NaAsSe2 (R3m)

The starting structure is a calculated one from the Alexandria database (agm005111214).

Structure relaxed by HSE06 in the program VASP. Relaxed separately: r2SCAN (VASP), the machine-learned potential PET-OMAD-S and LAK (VASP).

Computing times, on virtual CPUs of a shared Intel Xeon server
Method | k-points | One run
HSE06 (VASP) | 4×4×4 | not given
r2SCAN (VASP) | 8×8×8 | not given
LAK (VASP) | 8×8×8 | not given
TASK (GPAW) | 8×8×8 | 4.3 min on 2 CPUs
PBE0 (VASP) | 5×5×5 | not given
PET-OMAD-S | n/a | under 1 s on 1 CPU
One run is the wall time to compute the 4-atom cell from scratch, at fixed geometry with those k-points, plus any analysis of its bands, orbitals and charges, which differs between methods. Semilocal runs correct the energies, forces and stresses of HSE06 (VASP) for a coarse k-mesh, and a single run's time leaves them out.

The HSE06 k-mesh is coarse, which can put its gap about 0.05 eV off.

Property | HSE06 | r2SCAN | PET-OMAD-S | LAK
Band gap (eV) | 1.04 | 0.78 | n/a | 0.95
Formation energy (eV/atom) | −0.503 | −0.562 | −0.504 | −0.468
Volume per atom (Å³) | 23.14 | 23.28 | 23.05 | 24.07
Bulk modulus (GPa) | n/a | n/a | 42 | n/a
Harmonic-mean electron mass (m_e) | n/a | 0.165 | n/a | n/a
Harmonic-mean hole mass (m_e) | n/a | 0.68 | n/a | n/a

In HSE06 the gap is indirect; the conduction edge is mainly As p and Se s. PBE0 typically makes a semiconductor's gap 0.5 eV too wide. The hybrid PBE0 in the program VASP disagrees on the band gap, giving 1.69 eV. All-electron PBEsol in the program Elk disagrees on the band gap, giving 0.47 eV.

A sample of this composition has been made, with a cell that fits Pc (He et al., 2021).

At 0 K, PBEsol in the program VASP finds no imaginary vibration at the zone centre.

data_NaAsSe2
_symmetry_space_group_name_H-M 'R3m'
_symmetry_Int_Tables_number 160
_cell_length_a 3.877
_cell_length_b 3.877
_cell_length_c 21.336
_cell_angle_alpha 90
_cell_angle_beta 90
_cell_angle_gamma 120
loop_
_atom_site_label
_atom_site_fract_x
_atom_site_fract_y
_atom_site_fract_z
Na1 0 0 0.0001
As1 0 0 0.8322
Se1 0 0 0.4283
Se2 0 0 0.2361

Na has 6 Se at 3.02 to 3.05 Å; As has 6 Se at 2.70 Å.